Relaxed structures from a DFT study of Ag on Hf's site in HfO2 (P21/c)

They can include metastable forms and reference structures, such as a clean host or a free molecule. Learned potentials proposed many of the starting structures, and made any amorphous part.

A periodic cell (AgHf47O96, charge +1), relaxed in r2SCAN:
144
Lattice="-4.249 10.3634 -5.2171 -4.249 -10.3634 -5.2171 -6.8419 0 10.4537" pbc="T T T"
Ag -7.512 0.112 -8.681
O -9.136 1.293 -7.962
O -8.628 -1.338 -7.705
O -6.853 -4.293 -7.023
O -6.825 0.9 -6.966
Hf -10.284 -0.215 -6.721
Hf -8.006 -2.823 -6.256
Hf -8.07 2.436 -6.285
O -6.308 -1.694 -6.005
O -6.33 3.473 -6.013
O -4.633 -8.95 -5.493
O -4.496 -3.908 -5.332
O -9.613 1.274 -5.344
O -4.489 1.269 -5.317
O -4.487 6.479 -5.323
O -9.126 -1.25 -5.101
O -7.282 -3.459 -4.394
O -7.281 1.705 -4.441
O -7.293 6.914 -4.402
Hf -5.566 -7.569 -4.175
Hf -10.694 -2.376 -4.117
Hf -5.566 -2.37 -4.111
Hf -5.578 2.829 -4.12
Hf -5.581 8.017 -4.136
Hf -8.469 -4.975 -3.678
Hf -3.361 -4.963 -3.688
Hf -8.469 0.214 -3.687
Hf -3.351 0.236 -3.672
Hf -8.482 5.414 -3.673
Hf -3.362 5.418 -3.683
O -6.758 -6.052 -3.405
O -11.865 -0.872 -3.397
O -6.752 -0.867 -3.403
O -6.77 4.314 -3.4
O -10.042 -3.844 -2.706
O -4.921 -3.843 -2.712
O -10.04 1.333 -2.719
O -4.943 1.357 -2.718
O -4.931 6.56 -2.701
O -4.464 -6.524 -2.491
O -9.548 -1.331 -2.486
O -4.441 -1.326 -2.482
O -9.565 3.847 -2.467
O -4.452 3.877 -2.487
O -7.731 -4.306 -1.792
O -2.616 -4.306 -1.792
O -12.848 0.866 -1.791
O -7.729 0.879 -1.803
O -2.647 0.885 -1.804
O -7.734 6.061 -1.792
Hf -6.027 -5.391 -1.524
Hf -11.129 -0.21 -1.51
Hf -6.011 -0.208 -1.511
Hf -6.022 4.977 -1.507
Hf -8.895 -2.798 -1.075
Hf -3.785 -2.799 -1.071
Hf -8.908 2.373 -1.069
Hf -3.809 2.395 -1.073
Hf -8.92 7.552 -1.063
O -7.193 -6.887 -0.779
O -12.287 -1.728 -0.79
O -7.182 -1.717 -0.791
O -2.045 -1.708 -0.8
O -7.2 3.471 -0.789
O -2.122 3.518 -0.795
O -7.193 8.642 -0.789
O -10.476 -3.922 -0.099
O -5.355 -3.922 -0.103
O -10.48 1.255 -0.092
O -5.369 1.262 -0.105
O -10.478 6.425 -0.093
O -5.348 6.438 -0.095
O -9.986 -6.429 0.128
O -4.873 -6.435 0.129
O -9.977 -1.26 0.13
O -4.869 -1.252 0.132
O -4.892 3.929 0.129
O -10.011 3.91 0.153
O -8.158 -8.646 0.811
O -8.161 -3.468 0.823
O -13.282 -3.424 0.837
O -8.162 1.718 0.818
O -3.055 1.724 0.808
O -8.163 6.901 0.823
O -13.353 1.674 0.859
Hf -6.453 -7.558 1.103
Hf -11.527 -2.427 1.062
Hf -6.444 -2.375 1.102
Hf -11.565 2.789 1.137
Hf -6.449 2.811 1.099
Hf -9.326 -4.977 1.547
Hf -9.331 0.219 1.533
Hf -4.224 0.222 1.531
Hf -9.345 5.402 1.542
O -7.624 -0.873 1.82
O -2.5 -0.873 1.839
O -12.601 -0.828 1.848
O -12.743 4.3 1.846
O -7.628 4.314 1.822
O -7.633 -6.079 1.854
O -10.89 -3.855 2.508
O -5.808 -3.852 2.516
O -10.898 1.334 2.532
O -5.784 1.333 2.501
O -10.909 6.519 2.517
O -10.435 -6.53 2.741
O -10.431 -1.341 2.744
O -5.31 -1.335 2.744
O -10.428 3.848 2.75
O -5.311 3.851 2.736
O -10.429 9.035 2.765
O -8.601 0.866 3.434
O -3.466 0.887 3.423
O -8.602 6.061 3.439
O -8.6 -4.339 3.45
Hf -11.987 -5.395 3.716
Hf -6.891 -5.428 3.74
Hf -6.878 -0.216 3.711
Hf -11.987 4.983 3.72
Hf -6.877 4.971 3.697
Hf -11.899 -0.228 3.779
Hf -9.823 -8.024 4.143
Hf -4.659 2.383 4.144
Hf -9.761 7.574 4.148
Hf -9.751 -2.83 4.162
Hf -9.756 2.388 4.156
O -8.052 -1.727 4.432
O -8.046 3.466 4.422
O -8.089 -6.939 4.495
O -6.221 1.262 5.098
O -10.858 -6.406 5.351
O -10.829 -1.251 5.367
O -5.748 -1.26 5.358
O -10.863 3.949 5.358
O -10.865 9.228 5.39
O -9.024 -3.465 6.05
O -9.029 1.741 6.045
Hf -7.314 -2.363 6.338
Hf -7.307 2.817 6.314
Hf -5.082 0.216 6.749
O -8.484 -0.853 7.04
O -8.485 4.333 7.031
O -6.645 1.324 7.678
Hf -7.744 -0.151 8.938

A periodic cell (AgHf47O96, charge -2, atomic moments summing to 1 μB), relaxed in r2SCAN:
144
Lattice="-4.249 10.3634 -5.2171 -4.249 -10.3634 -5.2171 -6.8419 0 10.4537" pbc="T T T"
O -8.813 -1.472 -7.659
O -6.857 -4.327 -7.024
Hf -10.198 -0.199 -6.777
O -6.841 0.878 -6.838
Hf -8.044 -2.822 -6.311
Hf -8.04 2.33 -6.323
O -6.313 -1.76 -6.028
O -6.313 3.472 -6.018
O -4.557 -9.056 -5.411
O -4.483 -3.921 -5.338
O -9.606 1.239 -5.272
O -4.468 1.262 -5.317
O -4.487 6.392 -5.337
O -9.102 -1.261 -5.077
O -7.29 -3.47 -4.391
O -7.303 6.899 -4.409
O -7.322 1.767 -4.344
Hf -5.529 -7.606 -4.097
Hf -10.676 -2.363 -4.135
Hf -5.575 -2.375 -4.138
Hf -5.581 2.802 -4.135
Hf -5.579 7.991 -4.111
Hf -8.447 -4.979 -3.687
Hf -3.343 -4.961 -3.696
Hf -8.469 0.224 -3.683
Hf -3.36 0.217 -3.701
Hf -8.46 5.394 -3.696
Hf -3.35 5.386 -3.701
O -6.735 -6.071 -3.405
O -11.851 -0.866 -3.394
O -6.746 -0.861 -3.419
O -6.744 4.318 -3.41
O -10.021 -3.851 -2.724
O -4.922 -3.845 -2.729
O -10.04 1.335 -2.689
O -4.93 1.324 -2.724
O -4.927 6.446 -2.743
O -5.089 -8.929 -2.593
O -4.39 -6.486 -2.498
O -9.55 -1.339 -2.478
O -4.444 -1.337 -2.494
O -9.539 3.844 -2.487
O -4.434 3.824 -2.491
O -7.716 -4.328 -1.793
O -2.605 -4.299 -1.802
O -12.832 0.865 -1.77
O -7.732 0.85 -1.773
O -2.619 0.864 -1.812
O -7.722 6.046 -1.791
Hf -5.988 -5.417 -1.527
Hf -11.119 -0.224 -1.499
Hf -6.001 -0.217 -1.523
Hf -5.997 4.959 -1.527
Hf -8.89 -2.819 -1.085
Hf -3.794 -2.81 -1.084
Hf -8.897 2.369 -1.07
Hf -3.77 2.369 -1.078
Hf -8.872 7.57 -1.074
O -7.173 -6.914 -0.798
O -12.29 -1.736 -0.796
O -7.176 -1.733 -0.811
O -2.134 -1.694 -0.805
O -7.174 3.446 -0.806
O -2.071 3.462 -0.805
O -7.178 8.652 -0.787
O -10.446 -3.943 -0.114
O -5.365 -3.93 -0.117
O -10.464 1.253 -0.091
O -5.358 1.255 -0.115
O -5.354 6.431 -0.115
O -10.454 6.45 -0.105
O -9.972 -6.444 0.132
O -4.877 -6.432 0.12
O -9.967 -1.264 0.12
O -4.885 -1.254 0.12
O -9.948 3.944 0.121
O -4.868 3.924 0.118
O -8.153 -8.633 0.828
O -13.265 -3.466 0.819
O -8.154 -3.457 0.814
O -8.158 1.723 0.824
O -3.054 1.731 0.816
O -13.264 1.95 0.84
O -8.147 6.907 0.822
Hf -6.421 -7.562 1.094
Hf -11.527 -2.391 1.098
Hf -6.435 -2.374 1.09
Ag -14.248 0.135 1.14
Hf -11.529 2.835 1.101
Hf -6.434 2.802 1.087
Hf -9.318 -4.972 1.54
Hf -4.214 0.219 1.531
Hf -9.317 5.404 1.54
Hf -9.344 0.209 1.551
O -7.591 -6.036 1.8
O -12.573 -0.873 1.835
O -7.604 -0.863 1.803
O -2.527 -0.867 1.792
O -7.598 4.312 1.806
O -12.67 4.391 1.798
O -10.888 -3.857 2.506
O -5.771 -3.844 2.493
O -5.798 1.337 2.495
O -10.883 1.357 2.521
O -10.879 6.532 2.508
O -10.399 -6.514 2.744
O -10.349 -1.346 2.745
O -5.305 -1.341 2.729
O -5.293 3.836 2.734
O -10.399 9.034 2.712
O -10.393 3.861 2.751
O -8.572 -4.298 3.422
O -3.509 0.835 3.434
O -8.575 0.867 3.431
O -8.571 6.034 3.427
Hf -11.984 -5.411 3.72
Hf -6.847 -5.381 3.696
Hf -12.047 -0.198 3.708
Hf -6.859 -0.216 3.7
Hf -11.987 4.957 3.716
Hf -6.857 4.954 3.7
Hf -9.761 -2.797 4.145
Hf -4.633 2.359 4.139
Hf -9.77 7.547 4.144
Hf -9.737 -7.971 4.17
Hf -9.76 2.368 4.154
O -7.999 -6.88 4.387
O -8.03 -1.719 4.422
O -8.028 3.45 4.423
O -6.206 1.255 5.108
O -10.946 8.954 5.234
O -10.846 -6.418 5.345
O -5.721 -1.249 5.339
O -10.852 -1.256 5.354
O -10.826 3.905 5.356
O -9.016 -3.44 6.039
O -8.998 1.711 6.04
Hf -7.291 -2.368 6.309
Hf -7.287 2.801 6.321
Hf -5.074 0.217 6.757
O -8.476 -0.871 7.031
O -8.464 4.301 7.037
O -6.632 1.33 7.706
Hf -7.742 -0.233 8.922

A periodic cell (AgHf47O96, atomic moments summing to 0.9 μB), relaxed in r2SCAN:
144
Lattice="-4.249 10.3634 -5.2171 -4.249 -10.3634 -5.2171 -6.8419 0 10.4537" pbc="T T T"
Ag -7.51 0.1 -8.697
O -9.147 1.283 -7.957
O -8.762 -1.436 -7.646
O -6.858 -4.308 -7.023
O -6.812 0.897 -6.972
Hf -10.269 -0.236 -6.729
Hf -8.032 -2.835 -6.277
Hf -8.061 2.404 -6.304
O -6.316 -1.707 -6.025
O -6.324 3.459 -6.029
O -4.609 -8.961 -5.49
O -4.49 -3.906 -5.34
O -9.606 1.261 -5.344
O -4.488 1.258 -5.332
O -4.484 6.461 -5.33
O -9.129 -1.26 -5.075
O -7.287 -3.462 -4.391
O -7.29 1.708 -4.435
O -7.295 6.907 -4.401
Hf -5.548 -7.586 -4.173
Hf -10.69 -2.381 -4.113
Hf -5.57 -2.374 -4.129
Hf -5.579 2.811 -4.132
Hf -5.575 8.004 -4.111
Hf -8.461 -4.981 -3.684
Hf -3.353 -4.962 -3.697
Hf -8.471 0.209 -3.691
Hf -3.35 0.224 -3.685
Hf -8.472 5.403 -3.688
Hf -3.357 5.401 -3.69
O -6.747 -6.056 -3.415
O -11.859 -0.875 -3.398
O -6.748 -0.869 -3.414
O -6.763 4.303 -3.413
O -10.034 -3.851 -2.71
O -4.92 -3.848 -2.725
O -10.037 1.33 -2.723
O -4.939 1.338 -2.728
O -4.932 6.482 -2.721
O -4.444 -6.533 -2.497
O -9.552 -1.336 -2.477
O -4.438 -1.336 -2.489
O -9.554 3.842 -2.485
O -4.447 3.845 -2.497
O -7.726 -4.319 -1.793
O -2.615 -4.313 -1.792
O -12.837 0.864 -1.799
O -7.729 0.867 -1.802
O -2.641 0.872 -1.81
O -7.733 6.048 -1.795
Hf -6.012 -5.399 -1.532
Hf -11.127 -0.214 -1.509
Hf -6.007 -0.215 -1.522
Hf -6.014 4.963 -1.521
Hf -8.892 -2.806 -1.079
Hf -3.775 -2.803 -1.074
Hf -8.902 2.372 -1.078
Hf -3.796 2.383 -1.08
Hf -8.911 7.55 -1.069
O -7.182 -6.9 -0.796
O -12.284 -1.733 -0.791
O -7.178 -1.726 -0.802
O -2.051 -1.714 -0.793
O -7.187 3.456 -0.8
O -2.108 3.501 -0.804
O -7.194 8.635 -0.784
O -10.469 -3.928 -0.105
O -5.354 -3.926 -0.112
O -10.464 1.254 -0.103
O -5.365 1.255 -0.114
O -10.476 6.433 -0.097
O -5.356 6.43 -0.103
O -9.98 -6.437 0.122
O -4.869 -6.441 0.114
O -9.974 -1.265 0.128
O -4.872 -1.255 0.122
O -9.983 3.921 0.133
O -4.883 3.924 0.121
O -8.154 -8.645 0.808
O -8.159 -3.466 0.817
O -13.277 -3.434 0.836
O -8.158 1.719 0.814
O -3.051 1.723 0.805
O -13.298 1.781 0.817
O -8.162 6.898 0.822
Hf -6.443 -7.56 1.091
Hf -11.527 -2.419 1.069
Hf -6.439 -2.377 1.094
Hf -11.562 2.803 1.11
Hf -6.444 2.806 1.09
Hf -9.326 -4.981 1.54
Hf -9.332 0.219 1.531
Hf -4.221 0.221 1.527
Hf -9.34 5.4 1.541
O -7.615 -6.063 1.823
O -7.616 -0.87 1.808
O -2.523 -0.878 1.823
O -12.598 -0.838 1.831
O -12.717 4.334 1.825
O -7.619 4.313 1.814
O -10.891 -3.856 2.502
O -5.793 -3.852 2.503
O -10.893 1.335 2.52
O -5.789 1.334 2.495
O -10.902 6.526 2.515
O -10.424 -6.525 2.736
O -10.409 -1.341 2.741
O -5.308 -1.339 2.737
O -5.307 3.845 2.73
O -10.416 3.854 2.748
O -10.416 9.035 2.76
O -8.587 -4.326 3.433
O -8.594 0.864 3.428
O -3.473 0.874 3.418
O -8.596 6.055 3.438
Hf -11.984 -5.398 3.713
Hf -6.871 -5.413 3.718
Hf -6.872 -0.218 3.703
Hf -11.986 4.976 3.713
Hf -6.875 4.965 3.698
Hf -11.917 -0.234 3.751
Hf -9.789 -8.019 4.149
Hf -9.75 -2.823 4.149
Hf -9.758 2.381 4.147
Hf -4.65 2.374 4.136
Hf -9.763 7.573 4.153
O -8.051 -6.906 4.443
O -8.045 -1.724 4.427
O -8.042 3.457 4.416
O -6.213 1.255 5.095
O -10.854 -6.4 5.344
O -10.835 -1.255 5.351
O -5.74 -1.261 5.352
O -10.857 3.935 5.353
O -10.868 9.179 5.389
O -9.023 -3.456 6.043
O -9.023 1.731 6.038
Hf -7.31 -2.361 6.332
Hf -7.298 2.808 6.311
Hf -5.077 0.212 6.746
O -8.48 -0.856 7.039
O -8.477 4.318 7.029
O -6.636 1.32 7.676
Hf -7.733 -0.167 8.949

A periodic cell (AgHf23O48, charge +1), relaxed in r2SCAN:
72
Lattice="5.9776 -5.1817 -5.2301 5.9776 5.1817 -5.2301 3.3847 0 10.4407" pbc="T T T"
O 8.525 0.91 -6.989
Hf 10.187 -0.217 -6.694
Hf 7.257 -2.819 -6.264
Hf 7.289 2.451 -6.286
O 9.003 -1.733 -5.953
O 10.881 1.299 -5.264
O 6.17 3.881 -5.235
O 11.318 -1.285 -5.099
O 6.234 -1.221 -5.086
O 8.024 1.797 -4.365
O 7.964 -3.433 -4.277
Hf 9.727 -2.391 -4.092
Hf 9.741 2.812 -4.097
Hf 11.931 0.124 -3.666
Hf 6.869 0.261 -3.687
O 8.598 -0.826 -3.403
O 5.398 -3.794 -2.652
O 10.401 1.327 -2.703
O 5.315 1.422 -2.687
O 5.78 -1.257 -2.487
O 10.898 -1.317 -2.486
O 5.887 3.906 -2.469
O 12.806 1.017 -1.996
O 2.501 0.899 -1.772
O 7.608 0.865 -1.778
Hf 4.187 -0.156 -1.504
Hf 9.319 -0.183 -1.506
Hf 14.491 -0.181 -1.534
Hf 6.334 -2.621 -1.077
Hf 6.467 2.373 -1.045
O 7.523 -4.342 -0.829
O 8.157 -1.73 -0.795
O 8.213 3.429 -0.796
O 3.077 -1.691 -0.748
O 4.874 1.251 -0.057
O 10.026 1.268 -0.1
O 10.483 -1.229 0.147
O 5.392 -1.264 0.159
O 7.424 -3.742 0.569
O 7.223 1.682 0.806
O 12.352 1.693 0.777
Hf 9.027 -2.319 1.097
Hf 8.925 2.804 1.108
Hf 6.02 0.238 1.562
Hf 11.174 0.246 1.568
O 7.695 -0.97 1.831
Ag 0.992 0.222 1.843
O 7.687 4.24 1.844
O 12.866 -0.874 1.9
O 2.718 -0.766 1.93
O 9.602 -3.824 2.453
O 9.587 1.344 2.51
O 4.43 1.339 2.56
O 10.067 3.881 2.683
O 4.942 -1.333 2.766
O 10.055 -1.317 2.753
O 6.804 0.928 3.389
Hf 8.492 -0.204 3.721
Hf 3.468 -0.241 3.828
Hf 5.618 -2.817 4.144
Hf 5.633 2.399 4.161
O 7.255 -1.626 4.471
O 7.202 3.624 4.474
O 9 -3.787 4.967
O 4.092 1.284 5.132
O 9.131 1.261 5.117
O 4.528 -1.237 5.354
O 6.395 1.734 6.014
Hf 8.08 -2.375 6.278
Hf 8.091 2.892 6.279
Hf 5.207 0.245 6.759
O 6.878 -0.871 7.069

A periodic cell (AgHf23O48, charge +1), relaxed in HSE06:
72
Lattice="5.9776 -5.1817 -5.2301 5.9776 5.1817 -5.2301 3.3847 0 10.4407" pbc="T T T"
O 8.478 0.866 -7.006
Hf 10.151 -0.257 -6.725
Hf 7.237 -2.844 -6.322
Hf 7.315 2.395 -6.309
O 8.981 -1.778 -5.964
O 10.833 1.256 -5.37
O 11.3 -1.288 -5.119
O 6.209 -1.212 -5.119
O 6.234 4.078 -5.04
O 7.936 -3.559 -4.363
O 8.027 1.752 -4.397
Hf 9.775 2.748 -4.177
Hf 9.744 -2.419 -4.107
Hf 6.868 0.218 -3.694
Hf 11.995 0.187 -3.727
O 8.579 -0.888 -3.423
O 5.358 -3.926 -2.77
O 10.411 1.309 -2.757
O 5.309 1.369 -2.701
O 10.902 -1.353 -2.518
O 5.77 -1.343 -2.511
O 5.872 3.859 -2.493
O 12.708 0.872 -1.858
O 7.638 -4.318 -1.804
O 7.614 0.843 -1.797
O 2.491 0.869 -1.803
Hf 4.197 -0.207 -1.528
Hf 9.343 -0.223 -1.539
Hf 14.456 -0.155 -1.532
Hf 6.415 -2.758 -1.097
Hf 6.478 2.343 -1.048
O 3.061 -1.737 -0.802
O 8.164 -1.745 -0.831
O 8.173 3.469 -0.802
O 4.876 1.237 -0.09
O 9.986 1.248 -0.122
O 5.374 -1.286 0.103
O 10.473 -1.26 0.104
O 7.196 -3.503 0.733
O 7.198 1.703 0.808
O 12.3 1.695 0.793
Hf 8.902 -2.383 1.065
Hf 8.912 2.806 1.102
Hf 6.005 0.203 1.525
Hf 11.117 0.202 1.523
O 7.711 -0.899 1.808
O 2.693 -0.821 1.82
Ag 0.981 0.099 1.773
O 7.724 4.3 1.804
O 12.831 -0.908 1.863
O 9.567 -3.863 2.433
O 4.444 1.316 2.517
O 9.57 1.327 2.493
O 4.891 -1.354 2.714
O 10.022 -1.35 2.717
O 10.032 3.846 2.745
O 6.76 0.884 3.395
Hf 8.469 -0.209 3.694
Hf 3.441 -0.241 3.755
Hf 5.581 -2.834 4.143
Hf 5.605 2.385 4.136
O 7.235 -1.665 4.43
O 7.333 3.483 4.429
O 8.976 -3.763 4.93
O 4.035 1.252 5.093
O 9.127 1.308 5.104
O 4.502 -1.264 5.352
O 6.345 1.73 6.016
Hf 8.056 -2.398 6.258
Hf 8.055 2.833 6.297
Hf 5.178 0.218 6.747
O 6.87 -0.875 7.033

A periodic cell (AgHf23O48, charge -1), relaxed in HSE06:
72
Lattice="5.9776 -5.1817 -5.2301 5.9776 5.1817 -5.2301 3.3847 0 10.4407" pbc="T T T"
O 8.441 0.816 -7.02
Hf 10.269 -0.188 -6.811
Hf 7.348 -2.739 -6.335
Hf 7.309 2.332 -6.327
O 9.05 -1.703 -6.039
O 10.84 1.253 -5.292
O 6.218 -1.269 -5.123
O 11.37 -1.235 -5.098
O 6.184 3.823 -5.143
O 8.028 -3.276 -4.358
O 8.033 1.754 -4.405
Hf 9.783 2.79 -4.159
Hf 9.818 -2.329 -4.138
Hf 6.877 0.201 -3.711
Hf 11.982 0.239 -3.698
O 8.64 -0.814 -3.436
O 5.295 1.261 -2.745
O 10.419 1.348 -2.709
O 5.132 -3.743 -2.612
O 5.832 -1.321 -2.518
O 10.92 -1.321 -2.489
O 5.662 3.71 -2.446
O 2.502 0.863 -1.77
O 7.606 0.858 -1.807
O 12.724 0.854 -1.788
O 7.601 -4.317 -1.632
Hf 14.421 -0.249 -1.564
Hf 4.238 -0.229 -1.535
Hf 9.327 -0.213 -1.525
Hf 6.432 -2.842 -1.12
Hf 6.427 2.368 -1.1
O 3.041 -1.741 -0.82
O 8.166 -1.719 -0.815
O 8.176 3.412 -0.845
O 4.858 1.263 -0.113
O 9.975 1.258 -0.116
O 10.47 -1.254 0.11
O 5.349 -1.243 0.095
O 7.159 1.737 0.831
O 12.276 1.739 0.802
O 7.137 -3.393 0.872
Ag 1.189 0.172 0.881
Hf 8.882 -2.374 1.076
Hf 8.895 2.796 1.062
Hf 5.984 0.208 1.533
Hf 11.121 0.217 1.515
O 2.7 -0.763 1.718
O 12.822 -0.859 1.762
O 7.727 -0.842 1.795
O 7.742 4.336 1.778
O 9.561 -3.845 2.485
O 9.532 1.335 2.485
O 4.442 1.367 2.506
O 4.9 -1.332 2.706
O 10.027 -1.329 2.71
O 10.04 3.837 2.713
O 6.723 0.841 3.442
Hf 3.268 -0.165 3.688
Hf 8.451 -0.224 3.7
Hf 5.567 -2.785 4.14
Hf 5.568 2.371 4.152
O 7.313 -1.762 4.397
O 7.295 3.434 4.405
O 9.16 -3.956 5.075
O 9.122 1.232 5.1
O 4.008 1.258 5.122
O 4.487 -1.25 5.335
O 6.307 1.721 6.052
Hf 8.059 -2.41 6.349
Hf 8.035 2.8 6.353
Hf 5.138 0.205 6.752
O 6.866 -0.887 7.029

A periodic cell (AgHf23O48, charge -2, net moment 1 μB), relaxed in HSE06:
72
Lattice="5.9776 -5.1817 -5.2301 5.9776 5.1817 -5.2301 3.3847 0 10.4407" pbc="T T T"
O 8.442 0.822 -7.022
Hf 10.262 -0.19 -6.809
Hf 7.337 -2.782 -6.296
Hf 7.298 2.36 -6.324
O 9.056 -1.699 -6.071
O 10.853 1.241 -5.298
O 6.129 3.79 -5.229
O 6.221 -1.252 -5.12
O 11.371 -1.239 -5.109
O 8.042 -3.239 -4.399
O 8.028 1.757 -4.414
Hf 9.78 -2.335 -4.157
Hf 9.788 2.798 -4.149
Hf 6.871 0.211 -3.715
Hf 11.98 0.233 -3.698
O 8.641 -0.785 -3.44
O 5.293 1.275 -2.75
O 10.412 1.352 -2.709
O 5.144 -3.743 -2.61
O 5.839 -1.32 -2.518
O 10.904 -1.314 -2.494
O 5.674 3.723 -2.464
O 2.507 0.857 -1.789
O 7.603 0.868 -1.805
O 12.712 0.86 -1.799
O 7.626 -4.308 -1.625
Hf 4.236 -0.233 -1.543
Hf 9.324 -0.205 -1.526
Hf 14.44 -0.225 -1.544
Hf 6.437 -2.846 -1.117
Hf 6.417 2.376 -1.101
O 3.048 -1.74 -0.819
O 8.166 -1.713 -0.816
O 8.165 3.421 -0.823
O 4.862 1.258 -0.123
O 9.973 1.264 -0.115
O 5.355 -1.245 0.094
O 10.463 -1.246 0.113
O 7.162 1.737 0.827
O 12.27 1.746 0.809
O 7.142 -3.393 0.872
Hf 8.892 -2.376 1.078
Ag 1.101 0.14 1.104
Hf 8.893 2.806 1.067
Hf 5.989 0.21 1.531
Hf 11.121 0.222 1.523
O 2.754 -0.854 1.81
O 7.739 -0.836 1.786
O 12.826 -0.849 1.753
O 7.736 4.336 1.785
O 9.567 -3.856 2.471
O 9.533 1.343 2.487
O 4.445 1.362 2.494
O 4.987 -1.335 2.724
O 10.026 -1.338 2.717
O 10.049 3.845 2.688
O 6.74 0.864 3.425
Hf 3.29 -0.19 3.687
Hf 8.459 -0.227 3.698
Hf 5.579 -2.788 4.14
Hf 5.561 2.376 4.137
O 7.295 -1.725 4.407
O 7.238 3.474 4.398
O 9.059 -3.883 5.029
O 9.115 1.219 5.097
O 4.015 1.267 5.12
O 4.482 -1.246 5.327
O 6.318 1.719 6.031
Hf 8.078 -2.426 6.329
Hf 8.037 2.815 6.315
Hf 5.148 0.207 6.742
O 6.874 -0.885 7.021

A periodic cell (AgHf23O48, charge -3), relaxed in HSE06:
72
Lattice="5.9776 -5.1817 -5.2301 5.9776 5.1817 -5.2301 3.3847 0 10.4407" pbc="T T T"
O 8.425 0.81 -7.017
Hf 10.237 -0.2 -6.789
Hf 7.329 -2.831 -6.28
Hf 7.292 2.388 -6.323
O 9.044 -1.695 -6.079
O 10.872 1.212 -5.291
O 6.119 3.784 -5.298
O 11.361 -1.26 -5.097
O 6.232 -1.242 -5.121
O 8.055 -3.278 -4.455
O 8.032 1.743 -4.426
Hf 9.738 -2.365 -4.174
Hf 9.783 2.802 -4.145
Hf 6.871 0.212 -3.722
Hf 11.975 0.218 -3.695
O 8.632 -0.803 -3.432
O 5.3 1.266 -2.763
O 10.402 1.347 -2.709
O 5.096 -3.717 -2.572
O 5.854 -1.324 -2.518
O 10.895 -1.317 -2.487
O 5.632 3.687 -2.433
O 2.52 0.848 -1.822
O 7.61 0.869 -1.807
O 12.7 0.851 -1.804
Hf 4.237 -0.244 -1.555
O 7.651 -4.295 -1.545
Hf 9.327 -0.209 -1.525
Hf 14.463 -0.209 -1.54
Hf 6.431 -2.839 -1.095
Hf 6.413 2.358 -1.091
O 3.066 -1.757 -0.835
O 8.162 -1.706 -0.803
O 8.151 3.42 -0.813
O 4.869 1.24 -0.131
O 9.976 1.263 -0.115
O 5.365 -1.256 0.09
O 10.463 -1.244 0.116
O 7.172 1.726 0.824
O 12.272 1.747 0.811
O 7.135 -3.381 0.902
Hf 8.901 -2.382 1.081
Hf 8.896 2.811 1.065
Ag 0.872 0.144 1.472
Hf 5.994 0.201 1.533
Hf 11.123 0.221 1.527
O 12.83 -0.839 1.747
O 7.757 -0.831 1.783
O 7.733 4.327 1.789
O 2.823 -0.919 1.856
O 9.583 -3.878 2.433
O 4.453 1.349 2.489
O 9.534 1.35 2.485
O 10.024 -1.353 2.716
O 5.079 -1.344 2.734
O 10.068 3.848 2.651
O 6.763 0.888 3.411
Hf 3.303 -0.216 3.665
Hf 8.472 -0.229 3.696
Hf 5.594 -2.795 4.136
Hf 5.568 2.378 4.128
O 7.275 -1.684 4.421
O 7.211 3.509 4.403
O 8.978 -3.796 4.923
O 9.114 1.218 5.093
O 4.041 1.272 5.11
O 4.475 -1.248 5.307
O 6.343 1.721 6.015
Hf 8.097 -2.44 6.309
Hf 8.055 2.834 6.285
Hf 5.168 0.206 6.717
O 6.891 -0.889 7.006

A periodic cell (AgHf23O48, charge -1, net moment 2 μB), relaxed in HSE06:
72
Lattice="5.9776 -5.1817 -5.2301 5.9776 5.1817 -5.2301 3.3847 0 10.4407" pbc="T T T"
O 8.443 0.848 -7.011
Hf 10.19 -0.216 -6.768
Hf 7.278 -2.837 -6.309
Hf 7.286 2.405 -6.313
O 9.014 -1.738 -6.033
O 10.847 1.236 -5.329
O 6.188 3.929 -5.174
O 11.327 -1.267 -5.114
O 6.22 -1.231 -5.118
O 8.009 -3.427 -4.431
O 8.025 1.759 -4.408
Hf 9.733 -2.387 -4.152
Hf 9.783 2.773 -4.164
Hf 6.862 0.222 -3.712
Hf 11.981 0.203 -3.709
O 8.598 -0.844 -3.434
O 5.227 -3.813 -2.663
O 5.298 1.324 -2.739
O 10.404 1.331 -2.733
O 5.81 -1.324 -2.513
O 10.891 -1.333 -2.506
O 5.748 3.791 -2.479
O 2.5 0.855 -1.816
O 7.607 0.864 -1.807
O 12.707 0.86 -1.83
O 7.664 -4.289 -1.711
Hf 4.216 -0.222 -1.546
Hf 9.328 -0.214 -1.535
Hf 14.463 -0.189 -1.534
Hf 6.41 -2.797 -1.105
Hf 6.431 2.362 -1.086
O 3.062 -1.745 -0.822
O 8.156 -1.725 -0.822
O 8.161 3.452 -0.824
O 4.869 1.241 -0.118
O 9.977 1.258 -0.123
O 5.365 -1.267 0.097
O 10.462 -1.251 0.107
O 7.166 -3.449 0.801
O 7.178 1.724 0.805
O 12.281 1.725 0.802
Hf 8.896 -2.378 1.07
Hf 8.898 2.811 1.077
Hf 6.002 0.209 1.52
Hf 11.113 0.217 1.526
Ag 0.971 0.125 1.673
O 2.778 -0.853 1.821
O 7.73 -0.863 1.791
O 12.821 -0.867 1.795
O 7.726 4.317 1.788
O 9.571 -3.865 2.437
O 4.448 1.338 2.493
O 9.541 1.343 2.486
O 4.98 -1.345 2.727
O 10.018 -1.345 2.715
O 10.047 3.85 2.689
O 6.754 0.881 3.402
Hf 3.399 -0.231 3.711
Hf 8.465 -0.217 3.696
Hf 5.591 -2.814 4.137
Hf 5.585 2.386 4.127
O 7.265 -1.688 4.418
O 7.272 3.488 4.405
O 8.999 -3.803 4.954
O 4.026 1.261 5.094
O 9.114 1.265 5.095
O 4.49 -1.255 5.327
O 6.334 1.73 6.012
Hf 8.074 -2.419 6.292
Hf 8.055 2.842 6.285
Hf 5.172 0.214 6.729
O 6.879 -0.879 7.014
